Relaxed structures: TiNi2Si6

In TiNi2Si6, one Ti atom in 4 was replaced by Sc or Hf. All runs used one cell of 36 atoms, in which the atoms and the lattice relaxed.

TiNi2Si6 (P-3m1), relaxed in SOGGA (VASP):
{"group": "P-3m1", "cell": {"a": 3.675, "c": 10.652}, "sites": [["Ni", "2d", "1/3", "2/3", 0.149], ["Si", "2c", 0, 0, 0.2443], ["Si", "2d", "1/3", "2/3", 0.3635], ["Si", "2d", "1/3", "2/3", 0.9321], ["Ti", "1b", 0, 0, 0.5]]}

TiNi2Si6 (P-3m1), relaxed in r2SCAN+SOC (our DFT code):
{"group": "P-3m1", "cell": {"a": 3.698, "c": 10.697}, "sites": [["Ni", "2d", "1/3", "2/3", 0.1484], ["Si", "2c", 0, 0, 0.2439], ["Si", "2d", "1/3", "2/3", 0.3617], ["Si", "2d", "1/3", "2/3", 0.9325], ["Ti", "1b", 0, 0, 0.5]]}

TiNi2Si6 (P-3m1), relaxed in HSE06 (our DFT code):
{"group": "P-3m1", "cell": {"a": 3.685, "c": 10.678}, "sites": [["Ni", "2d", "1/3", "2/3", 0.149], ["Si", "2c", 0, 0, 0.2447], ["Si", "2d", "1/3", "2/3", 0.3625], ["Si", "2d", "1/3", "2/3", 0.9329], ["Ti", "1b", 0, 0, 0.5]]}

Sc substituting for Ti in TiNi2Si6 (P-3m1), 1 in 4, relaxed in r2SCAN (our DFT code):
{"group": "P-3m1", "cell": {"a": 7.408, "c": 10.796}, "sites": [["Ni", "2d", "1/3", "2/3", 0.151], ["Ni", "6i", 0.1675, 0.335, 0.8545], ["Sc", "1b", 0, 0, 0.5], ["Si", "2c", 0, 0, 0.2401], ["Si", "2d", "1/3", "2/3", 0.362], ["Si", "2d", "1/3", "2/3", 0.9366], ["Si", "6i", 0.0005, 0.5002, 0.2421], ["Si", "6i", 0.167, 0.3339, 0.0681], ["Si", "6i", 0.1701, 0.3403, 0.6431], ["Ti", "3f", 0, 0.5, 0.5]]}

Sc substituting for Ti in TiNi2Si6 (P-3m1), 1 in 4, relaxed in PBEsol (our DFT code):
{"group": "P-3m1", "cell": {"a": 7.386, "c": 10.775}, "sites": [["Ni", "2d", "1/3", "2/3", 0.1515], ["Ni", "6i", 0.1675, 0.3349, 0.8537], ["Sc", "1b", 0, 0, 0.5], ["Si", "2c", 0, 0, 0.241], ["Si", "2d", "1/3", "2/3", 0.3637], ["Si", "2d", "1/3", "2/3", 0.9359], ["Si", "6i", 0.0005, 0.5002, 0.2428], ["Si", "6i", 0.167, 0.3339, 0.0685], ["Si", "6i", 0.1701, 0.3403, 0.6412], ["Ti", "3f", 0, 0.5, 0.5]]}

Sc substituting for Ti in TiNi2Si6 (P-3m1), 1 in 4, relaxed in SOGGA (VASP):
{"group": "P-3m1", "cell": {"a": 7.362, "c": 10.745}, "sites": [["Ni", "2d", "1/3", "2/3", 0.1514], ["Ni", "6i", 0.1675, 0.335, 0.8537], ["Sc", "1b", 0, 0, 0.5], ["Si", "2c", 0, 0, 0.2406], ["Si", "2d", "1/3", "2/3", 0.3636], ["Si", "2d", "1/3", "2/3", 0.9358], ["Si", "6i", 0.0005, 0.5002, 0.2421], ["Si", "6i", 0.1669, 0.3339, 0.0686], ["Si", "6i", 0.1702, 0.3404, 0.6411], ["Ti", "3f", 0, 0.5, 0.5]]}

Sc substituting for Ti in TiNi2Si6 (P-3m1), 1 in 4, relaxed in r2SCAN+SOC (our DFT code):
{"group": "P-3m1", "cell": {"a": 7.408, "c": 10.794}, "sites": [["Ni", "2d", "1/3", "2/3", 0.1511], ["Ni", "6i", 0.1675, 0.3351, 0.8545], ["Sc", "1b", 0, 0, 0.5], ["Si", "2c", 0, 0, 0.24], ["Si", "2d", "1/3", "2/3", 0.362], ["Si", "2d", "1/3", "2/3", 0.9366], ["Si", "6i", 0.0004, 0.5002, 0.242], ["Si", "6i", 0.167, 0.3339, 0.0681], ["Si", "6i", 0.1701, 0.3402, 0.643], ["Ti", "3f", 0, 0.5, 0.5]]}

Sc substituting for Ti in TiNi2Si6 (P-3m1), 1 in 4, relaxed in HSE06 (our DFT code):
{"group": "P-3m1", "cell": {"a": 7.384, "c": 10.778}, "sites": [["Ni", "2d", "1/3", "2/3", 0.1518], ["Ni", "6i", 0.1675, 0.3351, 0.8541], ["Sc", "1b", 0, 0, 0.5], ["Si", "2c", 0, 0, 0.2408], ["Si", "2d", "1/3", "2/3", 0.3629], ["Si", "2d", "1/3", "2/3", 0.9371], ["Si", "6i", 0.0005, 0.5002, 0.2425], ["Si", "6i", 0.167, 0.334, 0.068], ["Si", "6i", 0.1704, 0.3407, 0.6424], ["Ti", "3f", 0, 0.5, 0.5]]}

Hf substituting for Ti in TiNi2Si6 (P-3m1), 1 in 4, relaxed in r2SCAN (our DFT code):
{"group": "P-3m1", "cell": {"a": 7.409, "c": 10.764}, "sites": [["Hf", "1b", 0, 0, 0.5], ["Ni", "2d", "1/3", "2/3", 0.1499], ["Ni", "6i", 0.1673, 0.3346, 0.8536], ["Si", "2c", 0, 0, 0.2394], ["Si", "2d", "1/3", "2/3", 0.3619], ["Si", "2d", "1/3", "2/3", 0.9352], ["Si", "6i", 0.001, 0.5005, 0.2428], ["Si", "6i", 0.1669, 0.3337, 0.0678], ["Si", "6i", 0.1701, 0.3401, 0.642], ["Ti", "3f", 0, 0.5, 0.5]]}

Hf substituting for Ti in TiNi2Si6 (P-3m1), 1 in 4, relaxed in PBEsol (our DFT code):
{"group": "P-3m1", "cell": {"a": 7.387, "c": 10.755}, "sites": [["Hf", "1b", 0, 0, 0.5], ["Ni", "2d", "1/3", "2/3", 0.1504], ["Ni", "6i", 0.1673, 0.3346, 0.8529], ["Si", "2c", 0, 0, 0.2403], ["Si", "2d", "1/3", "2/3", 0.3637], ["Si", "2d", "1/3", "2/3", 0.9347], ["Si", "6i", 0.0012, 0.5006, 0.2433], ["Si", "6i", 0.1668, 0.3337, 0.0682], ["Si", "6i", 0.1704, 0.3408, 0.6404], ["Ti", "3f", 0, 0.5, 0.5]]}

Hf substituting for Ti in TiNi2Si6 (P-3m1), 1 in 4, relaxed in SOGGA (VASP):
{"group": "P-3m1", "cell": {"a": 7.364, "c": 10.724}, "sites": [["Hf", "1b", 0, 0, 0.5], ["Ni", "2d", "1/3", "2/3", 0.1504], ["Ni", "6i", 0.1673, 0.3346, 0.853], ["Si", "2c", 0, 0, 0.24], ["Si", "2d", "1/3", "2/3", 0.3637], ["Si", "2d", "1/3", "2/3", 0.9346], ["Si", "6i", 0.0013, 0.5006, 0.2426], ["Si", "6i", 0.1668, 0.3337, 0.0683], ["Si", "6i", 0.1706, 0.3412, 0.6405], ["Ti", "3f", 0, 0.5, 0.5]]}

Hf substituting for Ti in TiNi2Si6 (P-3m1), 1 in 4, relaxed in r2SCAN+SOC (our DFT code):
{"group": "P-3m1", "cell": {"a": 7.409, "c": 10.763}, "sites": [["Hf", "1b", 0, 0, 0.5], ["Ni", "2d", "1/3", "2/3", 0.1498], ["Ni", "6i", 0.1673, 0.3345, 0.8536], ["Si", "2c", 0, 0, 0.2392], ["Si", "2d", "1/3", "2/3", 0.3619], ["Si", "2d", "1/3", "2/3", 0.9349], ["Si", "6i", 0.001, 0.5005, 0.2424], ["Si", "6i", 0.1669, 0.3337, 0.068], ["Si", "6i", 0.17, 0.3401, 0.6419], ["Ti", "3f", 0, 0.5, 0.5]]}

Hf substituting for Ti in TiNi2Si6 (P-3m1), 1 in 4, relaxed in HSE06 (our DFT code):
{"group": "P-3m1", "cell": {"a": 7.385, "c": 10.755}, "sites": [["Hf", "1b", 0, 0, 0.5], ["Ni", "2d", "1/3", "2/3", 0.1507], ["Ni", "6i", 0.1674, 0.3347, 0.8533], ["Si", "2c", 0, 0, 0.24], ["Si", "2d", "1/3", "2/3", 0.3629], ["Si", "2d", "1/3", "2/3", 0.936], ["Si", "6i", 0.0013, 0.5006, 0.2431], ["Si", "6i", 0.1669, 0.3338, 0.0676], ["Si", "6i", 0.1707, 0.3413, 0.6417], ["Ti", "3f", 0, 0.5, 0.5]]}
